Relaxed structures: NiAuZn6

One point defect at a time was put into NiAuZn6: Zn vacancy (next to 4 Ni and 8 Zn); Au vacancy; O interstitial. The perfect cell has 32 atoms. Its lattice was held, and the atoms relaxed.

NiAuZn6 (P4/mmm), relaxed in r2SCAN:
{"group": "P4/mmm", "cell": {"a": 3.798, "c": 7.597}, "sites": [["Au", "1b", 0, 0, 0.5], ["Ni", "1a", 0, 0, 0], ["Zn", "1c", 0.5, 0.5, 0], ["Zn", "1d", 0.5, 0.5, 0.5], ["Zn", "4i", 0, 0.5, 0.2324]]}

NiAuZn6 (P4/mmm), relaxed in PBEsol:
{"group": "P4/mmm", "cell": {"a": 3.781, "c": 7.56}, "sites": [["Au", "1b", 0, 0, 0.5], ["Ni", "1a", 0, 0, 0], ["Zn", "1c", 0.5, 0.5, 0], ["Zn", "1d", 0.5, 0.5, 0.5], ["Zn", "4i", 0, 0.5, 0.2329]]}

A neutral Zn vacancy (next to 4 Ni and 8 Zn) in NiAuZn6 (P4/mmm), 32-atom cell, relaxed in r2SCAN:
{"group": "I4/mmm", "cell": {"a": 7.596, "c": 15.194}, "sites": [["Au", "8f", 0.25, 0.25, 0.25], ["Ni", "8h", 0.2328, 0.2328, 0.5], ["Zn", "2b", 0, 0, 0.5], ["Zn", "4c", 0, 0.5, 0], ["Zn", "4d", 0, 0.5, 0.25], ["Zn", "4e", 0, 0, 0.2369], ["Zn", "16n", 0, 0.2372, 0.1017], ["Zn", "16n", 0, 0.2527, 0.3792]]}

A neutral Zn vacancy (next to 4 Ni and 8 Zn) in NiAuZn6 (P4/mmm), 32-atom cell, relaxed in PBEsol:
{"group": "I4/mmm", "cell": {"a": 7.562, "c": 15.12}, "sites": [["Au", "8f", 0.25, 0.25, 0.25], ["Ni", "8h", 0.2331, 0.2331, 0.5], ["Zn", "2b", 0, 0, 0.5], ["Zn", "4c", 0, 0.5, 0], ["Zn", "4d", 0, 0.5, 0.25], ["Zn", "4e", 0, 0, 0.2375], ["Zn", "16n", 0, 0.2374, 0.1025], ["Zn", "16n", 0, 0.2526, 0.3791]]}

A neutral Au vacancy in NiAuZn6 (P4/mmm), 32-atom cell, relaxed in r2SCAN:
{"group": "I4/mmm", "cell": {"a": 7.596, "c": 15.194}, "sites": [["Au", "2b", 0, 0, 0.5], ["Au", "4c", 0, 0.5, 0], ["Ni", "4d", 0, 0.5, 0.25], ["Ni", "4e", 0, 0, 0.2477], ["Zn", "8f", 0.25, 0.25, 0.25], ["Zn", "8h", 0.2425, 0.2425, 0], ["Zn", "16n", 0, 0.2458, 0.1309], ["Zn", "16n", 0, 0.2508, 0.3659]]}

A neutral Au vacancy in NiAuZn6 (P4/mmm), 32-atom cell, relaxed in PBEsol:
{"group": "I4/mmm", "cell": {"a": 7.562, "c": 15.12}, "sites": [["Au", "2b", 0, 0, 0.5], ["Au", "4c", 0, 0.5, 0], ["Ni", "4d", 0, 0.5, 0.25], ["Ni", "4e", 0, 0, 0.2481], ["Zn", "8f", 0.25, 0.25, 0.25], ["Zn", "8h", 0.2417, 0.2417, 0], ["Zn", "16n", 0, 0.2455, 0.1307], ["Zn", "16n", 0, 0.2508, 0.3663]]}

A neutral O interstitial in NiAuZn6 (P4/mmm), 32-atom cell, relaxed in r2SCAN (doubtful: the cell's symmetry or starting geometry may have kept it from a lower structure):
{"group": "Immm", "cell": {"a": 7.596, "b": 7.596, "c": 15.194}, "sites": [["Au", "4e", 0.1891, 0.5, 0.5], ["Au", "4f", 0.2437, 0.5, 0], ["Ni", "8m", 0.2494, 0.5, 0.255], ["O", "2a", 0, 0, 0], ["Zn", "4g", 0, 0.2634, 0], ["Zn", "4h", 0, 0.2199, 0.5], ["Zn", "4i", 0, 0, 0.1375], ["Zn", "4i", 0, 0, 0.3601], ["Zn", "4j", 0, 0.5, 0.1373], ["Zn", "4j", 0, 0.5, 0.3576], ["Zn", "8l", 0, 0.2477, 0.2471], ["Zn", "16o", 0.2455, 0.2441, 0.3647]]}

A neutral O interstitial in NiAuZn6 (P4/mmm), 32-atom cell, relaxed in PBEsol (doubtful: the cell's symmetry or starting geometry may have kept it from a lower structure):
{"group": "Immm", "cell": {"a": 7.562, "b": 7.562, "c": 15.12}, "sites": [["Au", "4e", 0.1908, 0.5, 0.5], ["Au", "4f", 0.2447, 0.5, 0], ["Ni", "8m", 0.2491, 0.5, 0.2539], ["O", "2a", 0, 0, 0], ["Zn", "4g", 0, 0.2642, 0], ["Zn", "4h", 0, 0.2213, 0.5], ["Zn", "4i", 0, 0, 0.1381], ["Zn", "4i", 0, 0, 0.3609], ["Zn", "4j", 0, 0.5, 0.1366], ["Zn", "4j", 0, 0.5, 0.3578], ["Zn", "8l", 0, 0.248, 0.2475], ["Zn", "16o", 0.2462, 0.2458, 0.3654]]}
